Computed properties of Ni5Ag4 (I4/mmm)

Ni5Ag4 was built from Pd5Ag4 (I4/mmm) by replacing Pd by Ni.

How was it computed?
Structure relaxed by r2SCAN in the program VASP. Also run on that structure: OFR2 (VASP). Relaxed separately: PBEsol (VASP) and the machine-learned potential PET-OMat-S.

Computing times, on virtual CPUs of a shared Intel Xeon server
Method | k-points | One run
r2SCAN (VASP) | 9×9×9 | not given
PBEsol (VASP) | 9×9×9 | not given
OFR2 (VASP) | 9×9×9 | not given
LAK (VASP) | 9×9×9 | not given
PET-OMat-S | n/a | under 1 s on 1 CPU
PBEsol+DMFT (w2dynamics) | 10×10×10 | 18 min on 8 CPUs
One run is the wall time to compute the 9-atom cell from scratch, at fixed geometry with those k-points, plus any analysis of its bands, orbitals and charges, which differs between methods. DMFT's k-points and times are for primitive cells, which can have fewer atoms, and one run covers its bands and all the iterations of its loop.

r2SCAN tends to overstate a metal's moments. Optical values are for the mean permittivity over polarisations, from direct transitions, broadened by 0.1 eV or more, and lack excitons, local fields and phonons. They have a k-mesh of their own (12×12×12), which can leave them a few per cent off. Free electrons have Gaussian fillings of 0.2 eV here, and an assumed damping of 0.1 eV. In tests on known metals, the reflectance of orange or red light was typically 5 points off, but up to 30 in coloured ones such as copper and gold. In tests on known crystals, the index and extinction at 193 nm were typically 0.1 off, and at times 0.6. OFR2 is an orbital-free form of r2SCAN, made for metals, which takes the density's Laplacian in place of the kinetic energy density. The density of states is a broadened average over interpolated bands, and can be 20% or more from the value at the Fermi level itself. Bulk Ni5Ag4 was computed with parallel spins. At its relaxed geometry under PBEsol, one antiparallel start ends within 15 meV per magnetic atom, so the true order is left open. That test may not hold for r2SCAN, which finds much larger moments.

Where are the atoms?
Tetragonal, I4/mmm (No. 139), with a = 7.995 Å, c = 3.819 Å
Ni 2a (0, 0, 0), 8h (0.348, 0.348, 0)
Ag 8i (0, 0.321, 0)

What is known of its stability?
At 0 K, PET-OMat-S finds no imaginary vibration in a supercell of 72 atoms. In r2SCAN it is unstable against its elements.

What does the calculation predict?
Formation energy (eV/atom): r2SCAN gives 0.265, PBEsol gives 0.229, PET-OMat-S gives 0.230
Spin moment per atom (μB): r2SCAN gives 0.32, PBEsol gives 0.21, OFR2 gives 0.28
Volume per atom (Å³): r2SCAN gives 13.56, PBEsol gives 13.14, PET-OMat-S gives 13.81
Reflectance at 589 nm (%): r2SCAN gives 61.5, PBEsol gives 59.0
Refractive index at 589 nm: r2SCAN gives 2.02, PBEsol gives 2.24
Extinction coefficient at 193 nm: r2SCAN gives 1.49, PBEsol gives 1.49
Bulk modulus (GPa): PET-OMat-S gives 130
Density of states at E_F (states/eV per atom): r2SCAN gives 0.95, PBEsol gives 1.34, OFR2 gives 1.12

It has no band gap in r2SCAN, and the states at the Fermi level are mainly Ni d. Dynamical mean-field theory (PBEsol+DMFT in w2dynamics; U = 8.5 eV and J = 0.93 eV on Ni d) describes the paramagnet at 600 K. Such results depend on U and J. The paramagnet is a Fermi liquid. It has a mass enhancement of 2.9 and no large unscreened d moment.